Relaxed structures: Mg2HgZn2Te5

One point defect at a time was put into Mg2HgZn2Te5: Zn-on-Mg antisite; Te vacancy (next to 2 Hg and 2 Zn); Hg interstitial. The perfect cell has 30 atoms. Its lattice was held, and the atoms relaxed.

A neutral Zn-on-Mg antisite in Mg2HgZn2Te5 (Imm2), 30-atom cell, relaxed in HSE06:
30
Lattice="-4.4877 0 -6.3797 -8.9754 0 6.3797 -2.2438 11.206 -3.1899" pbc="T T T"
Te -6.734 8.936 -8.091
Mg -6.716 6.73 -6.374
Hg -6.742 11.201 -6.381
Te -4.49 2.266 -4.896
Te -4.41 6.814 -4.794
Te -8.979 6.801 -4.734
Te -8.987 11.187 -4.653
Mg -8.991 4.487 -3.157
Mg -4.473 4.493 -3.205
Zn -13.468 8.977 -3.192
Zn -8.988 8.966 -3.166
Zn -4.469 8.981 -3.218
Te -11.23 8.858 -1.665
Te -6.717 8.923 -1.727
Te -11.209 0.011 -1.469
Te -2.243 0.004 -1.483
Te -6.72 4.394 -1.55
Te -2.244 4.397 -1.539
Te -11.23 4.49 -1.482
Zn -11.215 2.249 0.008
Zn -6.731 2.209 0.002
Zn -2.248 2.215 0.008
Zn -11.22 6.745 0.005
Mg -6.749 6.725 0.002
Hg -11.211 11.175 -0.015
Hg -6.73 11.193 -0.021
Te -8.966 2.269 1.496
Te -4.494 2.276 1.493
Te -9.051 6.818 1.588
Mg -8.974 4.505 3.197

A neutral Zn-on-Mg antisite in Mg2HgZn2Te5 (Imm2), 30-atom cell, relaxed in PBEsol:
30
Lattice="-4.4461 0 -6.3326 -8.8921 0 6.3326 -2.223 11.1096 -3.1663" pbc="T T T"
Te -6.672 8.868 -8.05
Mg -6.653 6.675 -6.33
Hg -6.683 11.101 -6.331
Te -4.449 2.235 -4.876
Te -4.355 6.78 -4.761
Te -8.897 6.76 -4.683
Te -8.907 11.084 -4.61
Mg -4.429 4.456 -3.191
Zn -13.341 8.914 -3.167
Zn -4.426 8.917 -3.2
Mg -8.913 4.442 -3.129
Zn -8.909 8.897 -3.134
Te -11.128 8.777 -1.659
Te -6.651 8.85 -1.736
Te -11.101 0.016 -1.45
Te -2.222 0.006 -1.469
Te -6.654 4.33 -1.526
Te -2.224 4.337 -1.515
Te -11.128 4.455 -1.438
Zn -11.11 2.224 0.011
Zn -6.668 2.172 0.004
Zn -2.228 2.182 0.012
Zn -11.115 6.699 0.004
Mg -6.689 6.667 -0.002
Hg -11.105 11.074 -0.014
Hg -6.666 11.09 -0.024
Te -8.881 2.24 1.472
Te -4.453 2.245 1.467
Te -8.982 6.787 1.577
Mg -8.887 4.472 3.171

A neutral Zn-on-Mg antisite in Mg2HgZn2Te5 (Imm2), 30-atom cell, relaxed in r2SCAN:
30
Lattice="-4.4761 0 -6.3798 -8.9523 0 6.3798 -2.2381 11.1789 -3.1899" pbc="T T T"
Te -6.717 8.911 -8.103
Mg -6.698 6.714 -6.374
Hg -6.728 11.174 -6.38
Te -4.479 2.265 -4.907
Te -4.392 6.808 -4.797
Te -8.956 6.793 -4.73
Te -8.967 11.157 -4.635
Mg -8.969 4.476 -3.153
Mg -4.46 4.485 -3.207
Zn -8.966 8.944 -3.162
Zn -13.435 8.959 -3.193
Zn -4.455 8.964 -3.223
Te -11.203 8.823 -1.673
Te -6.697 8.893 -1.743
Te -11.177 0.014 -1.452
Te -2.237 0.007 -1.47
Te -6.701 4.372 -1.546
Te -2.239 4.377 -1.535
Te -11.201 4.48 -1.469
Zn -11.185 2.244 0.01
Zn -6.714 2.199 0.003
Zn -2.243 2.207 0.01
Zn -11.191 6.731 0.006
Mg -6.733 6.707 0
Hg -11.18 11.141 -0.017
Hg -6.712 11.161 -0.026
Te -8.942 2.269 1.487
Te -4.483 2.275 1.483
Te -9.034 6.814 1.586
Mg -8.951 4.499 3.199

A neutral Te vacancy (next to 2 Hg and 2 Zn) in Mg2HgZn2Te5 (Imm2), 30-atom cell, relaxed in HSE06:
29
Lattice="-4.4877 0 -6.3797 -8.9754 0 6.3797 -2.2438 11.206 -3.1899" pbc="T T T"
Te -6.842 9.163 -8.04
Mg -6.86 6.856 -6.519
Te -4.598 2.043 -4.85
Te -9.059 6.811 -4.792
Te -4.609 6.753 -4.833
Mg -4.616 4.35 -3.33
Zn -13.734 8.967 -3.254
Zn -9.095 9.063 -3.332
Hg -8.771 0 -3.159
Mg -9.062 4.475 -3.242
Zn -4.511 8.53 -2.912
Te -11.368 8.905 -1.84
Te -6.843 8.959 -1.75
Te -6.499 0 -1.607
Te -11.324 4.405 -1.614
Te -6.815 4.395 -1.602
Te -2.365 4.453 -1.643
Te -11.233 0 -1.549
Hg -2.475 0 -1.543
Zn -6.851 2.143 -0.142
Zn -11.491 2.239 -0.065
Mg -11.31 6.734 -0.066
Mg -6.818 6.731 -0.052
Zn -2.268 2.676 0.277
Te -9.124 2.301 1.35
Te -4.599 2.247 1.439
Te -9.08 6.801 1.576
Hg -8.61 0 2.815
Mg -9.066 4.472 3.124

A neutral Te vacancy (next to 2 Hg and 2 Zn) in Mg2HgZn2Te5 (Imm2), 30-atom cell, relaxed in PBEsol:
29
Lattice="-4.4461 0 -6.3326 -8.8921 0 6.3326 -2.223 11.1096 -3.1663" pbc="T T T"
Te -6.794 9.138 -7.974
Mg -6.831 6.79 -6.499
Te -4.571 1.972 -4.807
Te -4.588 6.735 -4.805
Te -8.997 6.778 -4.744
Mg -4.608 4.32 -3.333
Zn -9.035 9.025 -3.324
Hg -8.724 0 -3.153
Mg -8.989 4.417 -3.245
Zn -13.618 8.908 -3.217
Zn -4.477 8.539 -2.939
Te -11.278 8.849 -1.848
Te -6.799 8.91 -1.788
Te -6.429 0 -1.651
Te -11.229 4.333 -1.593
Te -6.774 4.331 -1.578
Te -2.365 4.375 -1.638
Te -11.132 0 -1.524
Hg -1.925 0 -1.193
Zn -6.812 2.084 -0.158
Zn -11.395 2.202 -0.05
Mg -11.214 6.679 -0.083
Mg -6.766 6.693 -0.079
Zn -2.254 2.571 0.227
Te -9.055 2.26 1.318
Te -4.576 2.2 1.378
Te -9.006 6.777 1.573
Hg -8.623 0 2.866
Mg -8.991 4.431 3.083

A neutral Te vacancy (next to 2 Hg and 2 Zn) in Mg2HgZn2Te5 (Imm2), 30-atom cell, relaxed in r2SCAN:
29
Lattice="-4.4761 0 -6.3798 -8.9523 0 6.3798 -2.2381 11.1789 -3.1899" pbc="T T T"
Te -6.831 9.141 -8.048
Mg -6.859 6.828 -6.526
Te -4.593 2.037 -4.859
Te -9.049 6.807 -4.786
Te -4.607 6.762 -4.836
Mg -4.621 4.351 -3.336
Mg -9.046 4.458 -3.251
Zn -13.706 8.952 -3.255
Zn -9.084 9.054 -3.332
Hg -8.733 0 -3.166
Zn -4.505 8.557 -2.943
Te -11.351 8.888 -1.853
Te -6.831 8.941 -1.775
Te -6.465 0 -1.604
Te -11.305 4.379 -1.617
Te -6.811 4.372 -1.597
Te -2.369 4.417 -1.646
Te -11.204 0 -1.536
Hg -2.23 0 -1.381
Zn -6.846 2.125 -0.142
Zn -11.468 2.227 -0.065
Mg -11.29 6.717 -0.077
Mg -6.808 6.721 -0.061
Zn -2.267 2.622 0.247
Te -9.113 2.291 1.337
Te -4.593 2.238 1.415
Te -9.067 6.8 1.573
Hg -8.626 0 2.853
Mg -9.052 4.462 3.112

A neutral Hg interstitial in Mg2HgZn2Te5 (Imm2), 30-atom cell, relaxed in HSE06:
31
Lattice="-4.4877 0 -6.3797 -8.9754 0 6.3797 -2.2438 11.206 -3.1899" pbc="T T T"
Te -6.81 8.886 -8.073
Mg -6.759 6.654 -6.418
Hg -6.79 11.146 -6.38
Te -4.557 2.177 -4.902
Te -9.021 6.742 -4.832
Te -4.581 6.74 -4.695
Te -4.55 11.149 -4.676
Te -9.049 11.162 -4.696
Zn -9.055 8.992 -3.252
Mg -9.053 4.342 -3.185
Mg -4.519 4.378 -3.198
Zn -4.523 8.952 -3.196
Zn -13.564 8.939 -3.148
Te -11.349 8.948 -1.684
Te -6.744 8.935 -1.728
Te -6.726 4.228 -1.559
Hg -9.078 6.664 -1.595
Te -11.364 4.218 -1.52
Te -2.321 4.299 -1.518
Zn -11.311 2.062 0.001
Zn -6.787 2.115 0.016
Zn -2.313 2.125 0.016
Mg -6.803 6.629 0.01
Hg -6.816 11.159 -0.002
Mg -11.323 6.632 0.07
Te -9.052 2.22 1.441
Te -4.557 2.183 1.474
Te -9.057 11.098 1.693
Te -9.042 6.724 1.793
Hg -9.05 0.019 3.177
Mg -9.078 4.354 3.223

A neutral Hg interstitial in Mg2HgZn2Te5 (Imm2), 30-atom cell, relaxed in PBEsol:
31
Lattice="-4.4461 0 -6.3326 -8.8921 0 6.3326 -2.223 11.1096 -3.1663" pbc="T T T"
Te -6.746 8.827 -8.029
Mg -6.685 6.6 -6.382
Hg -6.735 11.056 -6.324
Te -4.515 2.151 -4.882
Te -8.929 6.703 -4.787
Te -4.541 6.708 -4.639
Te -8.968 11.049 -4.647
Te -4.505 11.054 -4.64
Mg -8.972 4.304 -3.173
Mg -4.48 4.341 -3.178
Zn -8.971 8.9 -3.205
Zn -4.48 8.896 -3.168
Zn -13.439 8.881 -3.124
Te -11.245 8.878 -1.686
Te -6.681 8.862 -1.728
Hg -8.996 6.605 -1.583
Te -11.254 4.171 -1.494
Te -6.673 4.173 -1.536
Te -2.3 4.237 -1.492
Zn -11.206 2.031 0.001
Zn -6.725 2.075 0.012
Zn -2.291 2.088 0.02
Mg -6.74 6.573 0.009
Hg -6.748 11.063 0.001
Mg -11.222 6.582 0.07
Te -8.968 2.198 1.407
Te -4.516 2.151 1.443
Te -8.973 11.004 1.683
Te -8.958 6.69 1.787
Hg -8.964 0.027 3.148
Mg -8.993 4.317 3.193

A neutral Hg interstitial in Mg2HgZn2Te5 (Imm2), 30-atom cell, relaxed in r2SCAN:
31
Lattice="-4.4761 0 -6.3798 -8.9523 0 6.3798 -2.2381 11.1789 -3.1899" pbc="T T T"
Te -6.793 8.86 -8.083
Mg -6.739 6.635 -6.417
Hg -6.777 11.118 -6.375
Te -4.546 2.173 -4.912
Te -9.004 6.735 -4.838
Te -4.563 6.733 -4.695
Te -13.51 11.066 -4.674
Te -9.027 11.125 -4.674
Te -4.536 11.123 -4.661
Mg -9.032 4.342 -3.179
Mg -4.505 4.369 -3.202
Zn -4.507 8.933 -3.198
Zn -9.035 8.957 -3.24
Zn -13.532 8.921 -3.144
Te -11.327 8.933 -1.69
Te -6.72 8.915 -1.741
Te -6.705 4.202 -1.558
Hg -9.057 6.653 -1.599
Te -11.338 4.193 -1.516
Te -2.315 4.277 -1.513
Zn -11.285 2.047 0.001
Zn -6.764 2.1 0.015
Zn -2.308 2.115 0.02
Mg -6.797 6.611 0
Hg -6.795 11.14 0
Mg -11.284 6.616 0.064
Te -9.029 2.225 1.42
Te -4.545 2.188 1.467
Te -9.017 6.717 1.801
Hg -9.027 0.039 3.176
Mg -9.056 4.343 3.221
